Relaxed structures: Ag3Cu3Sn2

Biaxial strain was applied to Ag3Cu3Sn2 in the (100) plane. Positive strain is tensile. Indices refer to the conventional cell of the ordered crystal (Pmm2). The atoms and the rest of the lattice relaxed, so that the only stress is the imposed one.

Ag3Cu3Sn2 (Pmm2), -1.5% biaxial strain in the (100) plane, relaxed in LDA (VASP):
{"group": "Pmm2", "cell": {"a": 4.548, "b": 5.629, "c": 4.816}, "sites": [["Ag", "1c", 0.5, 0, 0.6853], ["Ag", "2g", 0, 0.2581, 0.8465], ["Cu", "1b", 0, 0.5, 0.3242], ["Cu", "2h", 0.5, 0.2636, 0.1642], ["Sn", "1a", 0, 0, 0.3256], ["Sn", "1d", 0.5, 0.5, 0.6435]]}

Ag3Cu3Sn2 (Pmm2), -0.75% biaxial strain in the (100) plane, relaxed in LDA (VASP):
{"group": "Pmm2", "cell": {"a": 4.509, "b": 5.672, "c": 4.853}, "sites": [["Ag", "1c", 0.5, 0, 0.6863], ["Ag", "2g", 0, 0.2584, 0.8475], ["Cu", "1b", 0, 0.5, 0.3228], ["Cu", "2h", 0.5, 0.2652, 0.1648], ["Sn", "1a", 0, 0, 0.3245], ["Sn", "1d", 0.5, 0.5, 0.642]]}

Ag3Cu3Sn2 (Pmm2), +0.75% biaxial strain in the (100) plane, relaxed in LDA (VASP):
{"group": "Pmm2", "cell": {"a": 4.428, "b": 5.757, "c": 4.926}, "sites": [["Ag", "1c", 0.5, 0, 0.6881], ["Ag", "2g", 0, 0.2592, 0.8498], ["Cu", "1b", 0, 0.5, 0.3191], ["Cu", "2h", 0.5, 0.2694, 0.166], ["Sn", "1a", 0, 0, 0.3224], ["Sn", "1d", 0.5, 0.5, 0.6388]]}

Ag3Cu3Sn2 (Pmm2), +1.5% biaxial strain in the (100) plane, relaxed in LDA (VASP):
{"group": "Pmm2", "cell": {"a": 4.383, "b": 5.8, "c": 4.963}, "sites": [["Ag", "1c", 0.5, 0, 0.6885], ["Ag", "2g", 0, 0.2596, 0.8514], ["Cu", "1b", 0, 0.5, 0.3167], ["Cu", "2h", 0.5, 0.2715, 0.1666], ["Sn", "1a", 0, 0, 0.3218], ["Sn", "1d", 0.5, 0.5, 0.637]]}

Ag3Cu3Sn2 (Pmm2), +1.5% biaxial strain in the (100) plane, other dimensions held, relaxed in LDA (VASP):
{"group": "Pmm2", "cell": {"a": 4.47, "b": 5.8, "c": 4.963}, "sites": [["Ag", "1c", 0.5, 0, 0.6911], ["Ag", "2g", 0, 0.2595, 0.8506], ["Cu", "1b", 0, 0.5, 0.3182], ["Cu", "2h", 0.5, 0.2713, 0.1646], ["Sn", "1a", 0, 0, 0.323], ["Sn", "1d", 0.5, 0.5, 0.6375]]}
